Relaxed structures: TaW2N3

Biaxial strain was applied to TaW2N3 in the (0001) plane. Positive strain is tensile. The atoms and the rest of the lattice relaxed, so that the only stress is the imposed one.

TaW2N3 (P-6m2), -2% biaxial strain in the (0001) plane, relaxed in PBE (GPAW):
{"group": "P-6m2", "cell": {"a": 2.841, "c": 8.78}, "sites": [["N", "1e", "2/3", "1/3", 0], ["N", "2i", "2/3", "1/3", 0.3307], ["Ta", "1b", 0, 0, 0.5], ["W", "2g", 0, 0, 0.1658]]}

TaW2N3 (P-6m2), -1% biaxial strain in the (0001) plane, relaxed in PBE (GPAW):
{"group": "P-6m2", "cell": {"a": 2.87, "c": 8.726}, "sites": [["N", "1e", "2/3", "1/3", 0], ["N", "2i", "2/3", "1/3", 0.3308], ["Ta", "1b", 0, 0, 0.5], ["W", "2g", 0, 0, 0.1655]]}

TaW2N3 (P-6m2), +1% biaxial strain in the (0001) plane, relaxed in PBE (GPAW):
{"group": "P-6m2", "cell": {"a": 2.928, "c": 8.611}, "sites": [["N", "1e", "2/3", "1/3", 0], ["N", "2i", "2/3", "1/3", 0.3307], ["Ta", "1b", 0, 0, 0.5], ["W", "2g", 0, 0, 0.1646]]}

TaW2N3 (P-6m2), +2% biaxial strain in the (0001) plane, relaxed in PBE (GPAW):
{"group": "P-6m2", "cell": {"a": 2.957, "c": 8.554}, "sites": [["N", "1e", "2/3", "1/3", 0], ["N", "2i", "2/3", "1/3", 0.3306], ["Ta", "1b", 0, 0, 0.5], ["W", "2g", 0, 0, 0.1641]]}

TaW2N3 (P-6m2), +2% biaxial strain in the (0001) plane, other dimensions held, relaxed in PBE (GPAW):
{"group": "P-6m2", "cell": {"a": 2.957, "c": 8.669}, "sites": [["N", "1e", "2/3", "1/3", 0], ["N", "2i", "2/3", "1/3", 0.3306], ["Ta", "1b", 0, 0, 0.5], ["W", "2g", 0, 0, 0.1644]]}
